Relaxed structures: MnRh

Films of MnRh with (110) faces were cut to different thicknesses. Each has the bulk's composition, and bare surfaces. The in-plane lattice was held at the bulk's, and all atoms relaxed.

The (110) surface of MnRh (Pm-3m), 6.3 Å film, spin-polarized, relaxed in PBEsol (GPAW):
6
Lattice="2.997 0 0 0 4.2384 0 0 0 17.2258" pbc="T T F"
Mn 0 2.119 6.427
Rh 1.499 0 6.632
Mn 0 0 8.613
Rh 1.499 2.119 8.613
Rh 1.499 0 10.594
Mn 0 2.119 10.799

The (110) surface of MnRh (Pm-3m), 8.5 Å film, spin-polarized, relaxed in PBEsol (GPAW):
8
Lattice="2.997 0 0 0 4.2384 0 0 0 19.3387" pbc="T T F"
Mn 0 2.119 6.436
Rh 1.499 0 6.639
Mn 0 0 8.618
Rh 1.499 2.119 8.629
Rh 1.499 0 10.71
Mn 0 2.119 10.721
Rh 1.499 2.119 12.7
Mn 0 0 12.903

The (110) surface of MnRh (Pm-3m), 10.6 Å film, spin-polarized, relaxed in PBEsol (GPAW):
10
Lattice="2.997 0 0 0 4.2384 0 0 0 21.4516" pbc="T T F"
Mn 0 2.119 6.425
Rh 1.499 0 6.632
Mn 0 0 8.612
Rh 1.499 2.119 8.631
Rh 1.499 0 10.726
Mn 0 2.119 10.726
Mn 0 0 12.839
Rh 1.499 2.119 12.821
Rh 1.499 0 14.82
Mn 0 2.119 15.027

The (110) surface of MnRh (Pm-3m), 12.7 Å film, spin-polarized, relaxed in PBEsol (GPAW):
12
Lattice="2.997 0 0 0 4.2384 0 0 0 23.5645" pbc="T T F"
Mn 0 2.119 6.422
Rh 1.499 0 6.624
Mn 0 0 8.61
Rh 1.499 2.119 8.614
Rh 1.499 0 10.724
Mn 0 2.119 10.721
Mn 0 0 12.843
Rh 1.499 2.119 12.841
Rh 1.499 0 14.95
Mn 0 2.119 14.955
Rh 1.499 2.119 16.941
Mn 0 0 17.142
